Relaxed structures: ScTe2

In ScTe2, one Sc atom in 10 was replaced by Ti, In or W. All runs used one cell of 30 atoms, in which the atoms and the lattice relaxed.

ScTe2 (C2/m), relaxed in HSE06:
{"group": "C2/m", "cell": {"a": 7.122, "b": 13.75, "c": 3.992, "beta": 124.04}, "sites": [["Sc", "4g", 0, 0.3644, 0], ["Te", "4h", 0, 0.214, 0.5], ["Te", "4i", 0.2492, 0.5, 0.7494]]}

Ti substituting for Sc in ScTe2 (C2/m), 1 in 10, relaxed in r2SCAN:
30
Lattice="-5.9911 -2.9896 -6.8586 -5.9911 -2.9896 6.8586 -7.9772 5.9577 0" pbc="T T T"
Sc -11.979 0.006 -4.993
Sc -7.984 -0.009 -5.015
Te -7.992 -3.008 -3.926
Te -11.972 2.97 -3.948
Te -13.967 -0.083 -2.918
Te -9.975 -0.016 -2.934
Te -5.992 -0.001 -2.934
Sc -5.99 -2.965 -1.854
Sc -9.978 2.947 -1.854
Sc -9.98 -2.987 -1.842
Te -12.037 -4.465 -0.062
Te -15.913 -1.532 -0.062
Te -12.015 -1.527 -0.043
Te -7.997 -1.514 0.009
Te -3.997 -1.514 0
Te -15.964 1.495 -0.012
Te -11.97 1.497 0
Te -7.971 1.496 0.009
Te -3.953 1.51 -0.043
Te -7.98 4.446 -0.012
Sc -9.979 -3.013 1.866
Sc -13.971 2.955 1.864
Sc -9.974 2.985 1.864
Te -13.967 0.001 2.933
Te -9.905 -0.016 2.998
Te -6.063 -0.001 2.998
Te -7.991 -2.924 3.941
Te -11.972 2.97 3.928
Sc -11.978 -0.02 5.016
Ti -7.984 -0.009 5.026

Ti substituting for Sc in ScTe2 (C2/m), 1 in 10, relaxed in PBEsol:
30
Lattice="-5.8392 -2.9506 -6.7131 -5.8392 -2.9506 6.7131 -7.7845 5.8989 0" pbc="T T T"
Sc -11.673 0.01 -4.918
Sc -7.785 -0.001 -4.931
Te -7.793 -2.967 -3.886
Te -11.677 2.949 -3.907
Te -13.618 -0.075 -2.814
Te -9.726 -0.005 -2.824
Te -5.844 0.004 -2.824
Sc -9.739 -2.947 -1.782
Sc -5.838 -2.941 -1.793
Sc -9.732 2.939 -1.793
Te -11.725 -4.415 -0.053
Te -15.524 -1.488 -0.053
Te -11.716 -1.488 -0.042
Te -7.795 -1.48 0.002
Te -3.895 -1.483 -0.001
Te -15.57 1.482 -0.011
Te -11.675 1.482 -0.001
Te -7.775 1.478 0.002
Te -3.854 1.487 -0.042
Te -7.785 4.415 -0.011
Sc -9.736 -2.962 1.795
Sc -13.627 2.944 1.799
Sc -9.728 2.953 1.799
Te -13.616 0.015 2.827
Te -9.659 -0.006 2.887
Te -5.911 0.004 2.887
Te -7.792 -2.877 3.899
Te -11.677 2.949 3.891
Sc -11.67 -0.005 4.931
Ti -7.785 -0.001 4.967

Ti substituting for Sc in ScTe2 (C2/m), 1 in 10, relaxed in HSE06:
30
Lattice="-5.963 -2.9716 -6.8169 -5.963 -2.9716 6.8169 -7.9335 5.9091 0" pbc="T T T"
Sc -11.92 -0.001 -4.96
Sc -7.944 -0.014 -4.977
Te -7.952 -2.991 -3.907
Te -11.911 2.941 -3.93
Te -13.898 -0.105 -2.893
Te -9.928 -0.023 -2.91
Te -5.959 -0.005 -2.91
Sc -9.93 -2.971 -1.834
Sc -5.961 -2.946 -1.846
Sc -9.926 2.919 -1.846
Te -11.981 -4.448 -0.068
Te -15.832 -1.523 -0.068
Te -11.962 -1.516 -0.048
Te -7.958 -1.496 0.009
Te -3.979 -1.495 0
Te -15.88 1.463 -0.014
Te -11.909 1.468 0
Te -7.929 1.469 0.009
Te -3.925 1.489 -0.048
Te -7.941 4.419 -0.014
Sc -9.931 -2.998 1.857
Sc -13.899 2.925 1.856
Sc -9.922 2.957 1.856
Te -13.899 -0.008 2.91
Te -9.85 -0.021 2.981
Te -6.037 -0.007 2.981
Te -7.953 -2.893 3.924
Te -11.911 2.941 3.91
Sc -11.92 -0.028 4.983
Ti -7.944 -0.014 4.997

In substituting for Sc in ScTe2 (C2/m), 1 in 10, relaxed in r2SCAN (doubtful: the cells may differ in a second way, such as a distortion that only some of them made, so their differences needn't come from the stated change):
30
Lattice="-6.0217 -2.6554 -7.0029 -6.0217 -2.6554 7.0029 -8.5936 6.4265 0" pbc="T T T"
Sc -12.312 0.478 -5.095
Sc -8.255 0.446 -4.957
Te -8.095 -2.47 -4.031
Te -12.552 3.66 -3.728
Te -14.324 1.135 -3.144
Te -6.144 0.424 -2.957
Te -10.366 0.468 -2.957
Sc -10.081 -2.52 -1.948
Sc -6.195 -2.421 -1.876
Sc -10.314 3.314 -1.876
Te -8.291 -1.033 -0.044
Te -12.538 -0.933 -0.032
Te -3.972 1.826 -0.032
Te -8.219 1.926 -0.044
Te -16.529 2.411 -0.016
Te -8.574 4.908 -0.016
Te -11.917 -3.792 0.075
Te -4.165 -1.329 0.096
Te -16.637 -0.626 0.075
Te -12.344 2.221 0.096
Sc -10.219 -2.241 1.907
Sc -14.561 3.602 1.956
Sc -10.543 3.717 1.956
Te -6.113 0.159 2.943
Te -10.397 0.733 2.943
Te -14.437 0.707 2.972
Te -8.207 -2.898 3.859
Te -12.552 3.66 4.042
In -8.255 0.446 4.78
Sc -12.45 0.757 5.055

In substituting for Sc in ScTe2 (C2/m), 1 in 10, relaxed in PBEsol:
30
Lattice="-5.8572 -2.9133 -6.8113 -5.8572 -2.9133 6.8113 -7.8835 5.9727 0" pbc="T T T"
Sc -11.743 0.078 -4.989
Sc -7.839 0.058 -5.029
Te -7.786 -2.881 -3.911
Te -11.781 3.045 -3.872
Te -5.9 0.044 -2.862
Te -9.778 0.073 -2.862
Te -13.721 0.212 -2.898
Sc -9.742 -2.897 -1.782
Sc -5.867 -2.876 -1.772
Sc -9.811 2.993 -1.772
Te -3.894 -1.453 0.022
Te -11.747 -1.412 0.021
Te -7.823 -1.425 0.025
Te -7.856 1.542 0.025
Te -3.931 1.528 0.021
Te -15.689 1.6 0.039
Te -11.784 1.57 0.022
Te -7.873 4.489 0.039
Te -11.658 -4.354 0.079
Te -15.735 -1.355 0.079
Sc -9.792 -2.874 1.823
Sc -13.722 3.041 1.819
Sc -9.84 3.048 1.819
Te -5.675 0.047 2.76
Te -10.003 0.07 2.76
Te -13.75 0.085 2.9
Te -7.814 -3.008 3.914
Te -11.781 3.045 3.958
In -7.839 0.058 4.596
Sc -11.794 0.101 5.029

In substituting for Sc in ScTe2 (C2/m), 1 in 10, relaxed in HSE06 (doubtful: the cells may differ in a second way, such as a distortion that only some of them made, so their differences needn't come from the stated change):
30
Lattice="-5.9873 -2.6436 -6.9588 -5.9873 -2.6436 6.9588 -8.5442 6.3974 0" pbc="T T T"
Sc -12.231 0.466 -5.069
Sc -8.208 0.444 -4.937
Te -8.055 -2.462 -4.017
Te -12.48 3.643 -3.7
Te -14.227 1.142 -3.118
Te -6.111 0.426 -2.931
Te -10.304 0.462 -2.931
Sc -10.026 -2.507 -1.927
Sc -6.174 -2.401 -1.865
Sc -10.241 3.289 -1.865
Te -8.238 -1.006 -0.035
Te -12.456 -0.93 -0.044
Te -3.959 1.818 -0.044
Te -8.177 1.894 -0.035
Te -16.453 2.389 -0.014
Te -8.506 4.896 -0.014
Te -11.874 -3.79 0.075
Te -4.146 -1.334 0.092
Te -16.515 -0.609 0.075
Te -12.269 2.222 0.092
Sc -10.172 -2.222 1.89
Sc -14.489 3.579 1.947
Sc -10.47 3.706 1.947
Te -6.072 0.147 2.923
Te -14.347 0.707 2.942
Te -10.343 0.741 2.923
Te -8.175 -2.898 3.841
Te -12.48 3.643 4.024
In -8.208 0.444 4.743
Sc -12.376 0.752 5.032

W substituting for Sc in ScTe2 (C2/m), 1 in 10, relaxed in r2SCAN:
30
Lattice="-5.9851 -2.9966 -6.8015 -5.9851 -2.9966 6.8015 -7.9687 5.9705 0" pbc="T T T"
Sc -7.976 -0.009 -5.03
Sc -11.975 -0.013 -4.937
Te -7.962 -3.058 -3.904
Te -11.96 2.976 -3.941
Te -13.963 -0.202 -2.85
Te -9.952 -0.033 -2.901
Te -5.999 0.015 -2.901
Sc -9.974 -2.991 -1.829
Sc -5.984 -2.889 -1.837
Sc -9.967 2.871 -1.837
Te -12.052 -4.476 -0.09
Te -15.869 -1.535 -0.09
Te -12.039 -1.538 -0.081
Te -3.912 1.52 -0.081
Te -7.996 -1.507 0.014
Te -3.966 -1.524 -0.008
Te -15.945 1.524 -0.016
Te -11.985 1.506 -0.008
Te -7.955 1.489 0.014
Te -7.975 4.429 -0.016
Sc -9.962 -3.002 1.864
Sc -5.983 -2.986 1.852
Sc -9.968 2.968 1.852
Te -13.974 0.043 2.897
Te -9.889 -0.012 2.975
Te -6.062 -0.006 2.975
Te -11.96 2.976 3.926
Te -7.974 -2.812 3.951
Sc -11.962 -0.024 4.973
W -7.976 -0.009 5.064

W substituting for Sc in ScTe2 (C2/m), 1 in 10, relaxed in PBEsol:
30
Lattice="-5.8179 -2.9625 -6.669 -5.8179 -2.9625 6.669 -7.7537 5.9181 0" pbc="T T T"
Sc -11.622 -0.003 -4.895
Sc -7.756 -0.003 -4.945
Te -7.748 -3.019 -3.867
Te -11.633 2.956 -3.911
Te -13.572 -0.183 -2.767
Te -9.681 -0.02 -2.792
Te -5.83 0.014 -2.792
Sc -9.718 -2.956 -1.763
Sc -5.819 -2.893 -1.776
Sc -9.692 2.887 -1.776
Te -11.698 -4.438 -0.065
Te -15.449 -1.493 -0.065
Te -11.692 -1.5 -0.061
Te -3.819 1.494 -0.061
Te -7.772 -1.481 0.003
Te -3.858 -1.498 -0.003
Te -15.507 1.507 -0.019
Te -11.653 1.492 -0.003
Te -7.74 1.475 0.003
Te -7.758 4.406 -0.019
Sc -9.707 -2.965 1.774
Sc -5.822 -2.949 1.781
Sc -9.69 2.944 1.781
Te -13.582 0.051 2.802
Te -9.62 -0.004 2.87
Te -5.892 -0.002 2.87
Te -7.757 -2.786 3.902
Te -11.633 2.956 3.889
Sc -11.612 -0.012 4.906
W -7.756 -0.003 4.998

W substituting for Sc in ScTe2 (C2/m), 1 in 10, relaxed in HSE06:
30
Lattice="-5.9595 -2.9681 -6.7616 -5.9595 -2.9681 6.7616 -7.9352 5.9151 0" pbc="T T T"
Sc -7.942 -0.008 -4.997
Sc -11.927 -0.017 -4.901
Te -7.928 -3.026 -3.891
Te -11.909 2.949 -3.926
Te -9.91 -0.032 -2.875
Te -5.973 0.015 -2.875
Te -13.906 -0.201 -2.821
Sc -9.934 -2.964 -1.824
Sc -5.96 -2.872 -1.832
Sc -9.924 2.855 -1.832
Te -12.003 -4.438 -0.093
Te -15.8 -1.515 -0.093
Te -11.992 -1.517 -0.088
Te -3.891 1.5 -0.088
Te -7.96 -1.482 0.014
Te -3.95 -1.499 -0.01
Te -15.876 1.497 -0.019
Te -11.933 1.482 -0.01
Te -7.923 1.465 0.014
Te -7.943 4.401 -0.019
Sc -5.958 -2.956 1.847
Sc -9.926 2.939 1.847
Sc -9.916 -2.968 1.86
Te -13.915 0.041 2.87
Te -9.842 -0.011 2.952
Te -6.042 -0.006 2.952
Te -7.937 -2.784 3.941
Te -11.909 2.949 3.914
Sc -11.909 -0.021 4.938
W -7.942 -0.008 5.043
